Relaxed structures: TiPt3

Films of TiPt3 with (111) faces were cut to different thicknesses. Each has the bulk's composition, and bare surfaces. The in-plane lattice was held at the bulk's, and all atoms relaxed.

The (111) surface of TiPt3 (Pm-3m), 6.8 Å film, relaxed in r2SCAN:
12
Lattice="5.5449 0 0 -2.7724 4.802 0 0 0 17.5012" pbc="T T F"
Pt 0 1.646 6.515
Pt -1.347 3.979 6.515
Pt 1.347 3.979 6.515
Ti 2.772 1.601 6.568
Pt 1.386 0.8 8.751
Pt 4.159 0.8 8.751
Ti 0 3.201 8.751
Pt 2.772 3.201 8.751
Ti 0 0 10.933
Pt -1.347 2.424 10.986
Pt 1.347 2.424 10.986
Pt 0 4.757 10.986

The (111) surface of TiPt3 (Pm-3m), 9.0 Å film, relaxed in r2SCAN:
16
Lattice="5.5449 0 0 -2.7724 4.802 0 0 0 19.7518" pbc="T T F"
Pt 0 1.635 6.471
Pt -1.357 3.985 6.471
Pt 1.357 3.985 6.471
Ti 2.772 1.601 6.625
Ti 0 3.201 8.528
Pt 1.382 0.798 8.755
Pt 4.163 0.798 8.755
Pt 2.772 3.206 8.755
Pt -1.382 2.403 10.997
Pt 1.382 2.403 10.997
Pt 0 4.797 10.997
Ti 0 0 11.223
Ti 2.772 1.601 13.127
Pt 0 1.567 13.281
Pt -1.416 4.019 13.281
Pt 1.416 4.019 13.281

The (111) surface of TiPt3 (Pm-3m), 11.3 Å film, relaxed in r2SCAN:
20
Lattice="5.5449 0 0 -2.7724 4.802 0 0 0 22.0024" pbc="T T F"
Pt 0 1.636 6.475
Pt -1.356 3.984 6.475
Pt 1.356 3.984 6.475
Ti 2.772 1.601 6.599
Ti 0 3.201 8.555
Pt 1.381 0.798 8.76
Pt 4.163 0.798 8.76
Pt 2.772 3.207 8.76
Ti 0 0 11.001
Pt 2.772 0 11.001
Pt -1.386 2.401 11.001
Pt 1.386 2.401 11.001
Pt 0 1.595 13.243
Pt -1.391 4.004 13.243
Pt 1.391 4.004 13.243
Ti 2.772 1.601 13.447
Ti 0 3.201 15.403
Pt 1.417 0.818 15.527
Pt 4.128 0.818 15.527
Pt 2.772 3.166 15.527

The (111) surface of TiPt3 (Pm-3m), 13.5 Å film, relaxed in r2SCAN:
24
Lattice="5.5449 0 0 -2.7724 4.802 0 0 0 24.2531" pbc="T T F"
Pt 0 1.632 6.453
Pt -1.359 3.986 6.453
Pt 1.359 3.986 6.453
Ti 2.772 1.601 6.605
Ti 0 3.201 8.499
Pt 1.38 0.797 8.754
Pt 4.165 0.797 8.754
Pt 2.772 3.209 8.754
Pt 2.772 0 11.002
Pt -1.386 2.401 11.002
Pt 1.386 2.401 11.002
Ti 0 0 11.058
Ti 2.772 1.601 13.195
Pt 0 1.6 13.251
Pt -1.386 4.002 13.251
Pt 1.386 4.002 13.251
Pt 1.393 0.804 15.499
Pt 4.152 0.804 15.499
Pt 2.772 3.194 15.499
Ti 0 3.201 15.754
Ti 0 0 17.648
Pt -1.359 2.417 17.8
Pt 1.359 2.417 17.8
Pt 0 4.771 17.8
